Relaxed structures: BaCaTi2O6

In BaCaTi2O6, every Ti atom was replaced by Zr, Sn or Hf. Each began in the structure of BaCaTi2O6, and the atoms and the lattice relaxed within its symmetry.

BaCaZr2O6 (Fm-3m), unstable to distortion according to a learned potential, relaxed in PBEsol (VASP):
{"group": "Fm-3m", "cell": {"a": 8.296}, "sites": [["Ba", "4b", 0, 0, 0.5], ["Ca", "4a", 0, 0, 0], ["O", "24d", 0, 0.25, 0.25], ["Zr", "8c", 0.25, 0.25, 0.25]]}

BaCaHf2O6 (Fm-3m), unstable to distortion according to a learned potential, relaxed in PBEsol (VASP):
{"group": "Fm-3m", "cell": {"a": 8.222}, "sites": [["Ba", "4b", 0, 0, 0.5], ["Ca", "4a", 0, 0, 0], ["Hf", "8c", 0.25, 0.25, 0.25], ["O", "24d", 0, 0.25, 0.25]]}

BaCaSn2O6 (Fm-3m), held on the lattice of BaCaTi2O6, relaxed in PBEsol (VASP):
{"group": "Fm-3m", "cell": {"a": 7.839}, "sites": [["Ba", "4b", 0, 0, 0.5], ["Ca", "4a", 0, 0, 0], ["O", "24d", 0, 0.25, 0.25], ["Sn", "8c", 0.25, 0.25, 0.25]]}
